Tetragonal AgGaSn from first principles

This crystal was built from CuInSn (Fmm2; itself made from In by substitution) by replacing In by Ga, then replacing Cu by Ag.

Structure relaxed by PBEsol in the program VASP. Relaxed separately: the machine-learned potential PET-OMat-S.

Computing times, on virtual CPUs of a shared server
Method | k-points | One run
PBEsol (VASP) | 12×12×12 | 89 s on 1 CPU
PET-OMat-S | n/a | under 1 s on 1 CPU
One run is the wall time to compute the 3-atom cell from scratch, at fixed geometry with those k-points, plus any analysis of its bands, orbitals and charges, which differs between methods.

A machine-learned potential finds that this structure, once disturbed, distorts and gains at least 12 meV per atom. The density of states is a broadened average over interpolated bands, and can be 20% or more from the value at the Fermi level itself. The Fermi velocity is from interpolated bands, which at times puts it 10 to 20% too low.

The crystal is tetragonal, I4mm (No. 107), with a = 3.133 Å, c = 12.208 Å. Its sites are Ag 2a (0, 0, 0.3218); Ga 2a (0, 0, 0.6824); Sn 2a (0, 0, 0.9958).

Property | PBEsol | PET-OMat-S
Formation energy (eV/atom) | 0.038 | 0.045
Volume per atom (Å³) | 19.97 | 21.26
Density of states at E_F (states/eV per atom) | 0.42 | n/a
Mean Fermi velocity (10⁵ m/s) | 10.7 | n/a

It has no band gap in PBEsol.

At 0 K, PET-OMat-S finds almost no stiffness against one strain. In PBEsol it is unstable against its elements.